Computed properties of Li4Pb2S5O (Cm)

Li4Pb2S5O was built from Cu2GeO3 (Imm2) by replacing Cu by Li, then replacing 83.3% of the O by S in an ordered pattern, then replacing Ge by Pb.

How was it computed?
The geometry is from HSE06 (our DFT code, 420 eV cutoff) under symmetry constraints. Single-point runs followed with the hybrid RS-DDH+SOC (our DFT code). Values from r2SCAN (our DFT code) follow a separate relaxation.

Computing times, on virtual CPUs of a shared Intel Xeon server
Method | k-points | One run
HSE06 (our DFT code) | 4×4×4 | 3.2 min on 2 CPUs
HSE06 (VASP) | 3×3×3 | not given
r2SCAN (our DFT code) | 4×4×4 | 2.1 min on 1 CPU
MN15-L (VASP) | 4×4×4 | not given
mBJ (VASP) | 4×4×4 | not given
RS-DDH+SOC (our DFT code) | 3×2×3 | 8.1 min on 2 CPUs
One run is the wall time to compute the 12-atom cell from scratch, at fixed geometry with those k-points, plus any analysis of its bands, orbitals and charges, which differs between methods. One run of RS-DDH+SOC (our DFT code) leaves out the run for its permittivity. Semilocal runs correct the energies, forces and stresses of HSE06 (VASP) for a coarse k-mesh, and a single run's time leaves them out.

The formation energy's elemental references include the S8 molecule. RS-DDH is a range-separated dielectric-dependent hybrid on PBE, with a quarter of exact exchange within the Thomas-Fermi range and a share 1/ε∞ beyond it. By the cell's electronic permittivity in r2SCAN, 1/ε∞ is 16.4%.

Where are the atoms?
data_Li4Pb2S5O
_symmetry_space_group_name_H-M 'Cm'
_symmetry_Int_Tables_number 8
_cell_length_a 6.637
_cell_length_b 11.896
_cell_length_c 6.631
_cell_angle_alpha 90
_cell_angle_beta 108.74
_cell_angle_gamma 90
loop_
_atom_site_label
_atom_site_fract_x
_atom_site_fract_y
_atom_site_fract_z
S1 0.6035 0 0.8984
O1 0.1381 0 0.3618
S2 0.1186 0.1688 0.8668
S3 0.1296 0.3277 0.3847
Li1 0.4902 0.1756 0.0104
Li2 0.0182 0.1364 0.4804
Pb1 0.0129 0 0.0103
Pb2 0.49 0 0.4873

What does the calculation predict?
Property | Method and value
Band gap (eV) | HSE06 gives 1.27, r2SCAN gives 0.58, RS-DDH+SOC gives 1.46
Formation energy (eV/atom) | HSE06 gives −0.849, r2SCAN gives −0.942
Volume per atom (Å³) | HSE06 gives 20.66, r2SCAN gives 20.72
Harmonic-mean electron mass (m_e) | HSE06 gives 0.344, r2SCAN gives 0.303

In HSE06 the gap is indirect; the conduction edge is mainly S p and Pb s. mBJ in the program VASP disagrees on the harmonic-mean electron mass, giving 0.509 m_e.

What is known of its stability?
At 0 K, PBEsol in our DFT code finds no imaginary vibration at the zone centre, though the machine-learned potential SevenNet-0 finds almost no stiffness against one strain.